Relaxed structures: IrAl3

The amount of Co in IrAl3 was varied, by putting it in place of one Ir atom in cells of 32 and 16 atoms. In each cell the atoms and the lattice relaxed.

IrAl3 (P63/mmc), relaxed in HISS:
{"group": "P6_3/mmc", "cell": {"a": 4.248, "c": 7.696}, "sites": [["Al", "2b", 0, 0, 0.25], ["Al", "4f", "1/3", "2/3", 0.5797], ["Ir", "2c", "1/3", "2/3", 0.25]]}

Co substituting for Ir in IrAl3 (P63/mmc), 12.5% Co, relaxed in r2SCAN:
{"group": "P-6m2", "cell": {"a": 8.502, "c": 7.725}, "sites": [["Al", "1e", "2/3", "1/3", 0], ["Al", "1f", "2/3", "1/3", 0.5], ["Al", "2g", 0, 0, 0.3316], ["Al", "2h", "1/3", "2/3", 0.1778], ["Al", "3j", 0.1671, 0.3342, 0], ["Al", "3k", 0.1719, 0.3439, 0.5], ["Al", "6n", 0.0027, 0.5013, 0.3303], ["Al", "6n", 0.3335, 0.1667, 0.1704], ["Co", "1d", "1/3", "2/3", 0.5], ["Ir", "1a", 0, 0, 0], ["Ir", "3j", 0.5004, 0.0007, 0], ["Ir", "3k", 0.3325, 0.1663, 0.5]]}

Co substituting for Ir in IrAl3 (P63/mmc), 12.5% Co, relaxed in PBEsol:
{"group": "P-6m2", "cell": {"a": 8.499, "c": 7.714}, "sites": [["Al", "1c", "1/3", "2/3", 0], ["Al", "1d", "1/3", "2/3", 0.5], ["Al", "2g", 0, 0, 0.3312], ["Al", "2i", "2/3", "1/3", 0.1784], ["Al", "3j", 0.3341, 0.1671, 0], ["Al", "3k", 0.3438, 0.1719, 0.5], ["Al", "6n", 0.1667, 0.3333, 0.1709], ["Al", "6n", 0.5011, 0.0021, 0.3299], ["Co", "1f", "2/3", "1/3", 0.5], ["Ir", "1a", 0, 0, 0], ["Ir", "3j", 0.0005, 0.5003, 0], ["Ir", "3k", 0.1662, 0.3323, 0.5]]}

Co substituting for Ir in IrAl3 (P63/mmc), 12.5% Co, relaxed in HISS:
{"group": "P-6m2", "cell": {"a": 8.457, "c": 7.672}, "sites": [["Al", "1c", "1/3", "2/3", 0], ["Al", "1d", "1/3", "2/3", 0.5], ["Al", "2g", 0, 0, 0.1789], ["Al", "2i", "2/3", "1/3", 0.3318], ["Al", "3j", 0.3324, 0.1662, 0], ["Al", "3k", 0.3217, 0.1609, 0.5], ["Al", "6n", 0.1661, 0.3322, 0.3299], ["Al", "6n", 0.5003, 0.0005, 0.1702], ["Co", "1b", 0, 0, 0.5], ["Ir", "1e", "2/3", "1/3", 0], ["Ir", "3j", 0.1669, 0.3339, 0], ["Ir", "3k", 0.5003, 0.0007, 0.5]]}

Co substituting for Ir in IrAl3 (P63/mmc), 12.5% Co, relaxed in HSE06:
{"group": "P-6m2", "cell": {"a": 8.487, "c": 7.705}, "sites": [["Al", "1c", "1/3", "2/3", 0], ["Al", "1d", "1/3", "2/3", 0.5], ["Al", "2g", 0, 0, 0.321], ["Al", "2i", "2/3", "1/3", 0.1686], ["Al", "3j", 0.3222, 0.1611, 0], ["Al", "3k", 0.3324, 0.1662, 0.5], ["Al", "6n", 0.1659, 0.3318, 0.1703], ["Al", "6n", 0.5001, 0.0003, 0.3293], ["Co", "1a", 0, 0, 0], ["Ir", "1f", "2/3", "1/3", 0.5], ["Ir", "3j", 0.5004, 0.0008, 0], ["Ir", "3k", 0.167, 0.3339, 0.5]]}

Co substituting for Ir in IrAl3 (P63/mmc), 25% Co, relaxed in r2SCAN:
16
Lattice="4.2391 0 0 -2.1196 3.6712 0 0 0 15.3733" pbc="T T T"
Al 2.12 1.224 0.649
Al 0 0 1.922
Co 0 2.447 1.922
Al 2.12 1.224 3.194
Al 0 2.447 4.35
Al 0 0 5.697
Ir 2.12 1.224 5.753
Al 0 2.447 7.026
Al 2.12 1.224 8.29
Al 0 0 9.608
Ir 0 2.447 9.608
Al 2.12 1.224 10.926
Al 0 2.447 12.191
Al 0 0 13.52
Ir 2.12 1.224 13.464
Al 0 2.447 14.866

Co substituting for Ir in IrAl3 (P63/mmc), 25% Co, relaxed in PBEsol:
16
Lattice="4.2379 0 0 -2.119 3.6701 0 0 0 15.3525" pbc="T T T"
Al 2.119 1.223 0.646
Al 0 0 1.919
Co 0 2.447 1.919
Al 2.119 1.223 3.192
Al 0 2.447 4.339
Al 0 0 5.688
Ir 2.119 1.223 5.742
Al 0 2.447 7.021
Al 2.119 1.223 8.273
Al 0 0 9.595
Ir 0 2.447 9.595
Al 2.119 1.223 10.917
Al 0 2.447 12.17
Ir 2.119 1.223 13.449
Al 0 0 13.503
Al 0 2.447 14.851

Co substituting for Ir in IrAl3 (P63/mmc), 25% Co, relaxed in HISS:
16
Lattice="4.2146 0 0 -2.1073 3.65 0 0 0 15.2698" pbc="T T T"
Al 2.107 1.217 0.643
Al 0 0 1.909
Co 0 2.433 1.909
Al 2.107 1.217 3.174
Al 0 2.433 4.314
Al 0 0 5.658
Ir 2.107 1.217 5.71
Al 0 2.433 6.979
Al 2.107 1.217 8.231
Al 0 0 9.544
Ir 0 2.433 9.544
Al 2.107 1.217 10.856
Al 0 2.433 12.109
Al 0 0 13.429
Ir 2.107 1.217 13.377
Al 0 2.433 14.773

Co substituting for Ir in IrAl3 (P63/mmc), 25% Co, relaxed in HSE06:
16
Lattice="4.2315 0 0 -2.1157 3.6646 0 0 0 15.3316" pbc="T T T"
Al 2.116 1.222 0.645
Al 0 0 1.916
Co 0 2.443 1.916
Al 2.116 1.222 3.188
Al 0 2.443 4.333
Al 0 0 5.684
Ir 2.116 1.222 5.734
Al 0 2.443 7.01
Al 2.116 1.222 8.264
Al 0 0 9.582
Ir 0 2.443 9.582
Al 2.116 1.222 10.901
Al 0 2.443 12.155
Ir 2.116 1.222 13.43
Al 0 0 13.481
Al 0 2.443 14.832
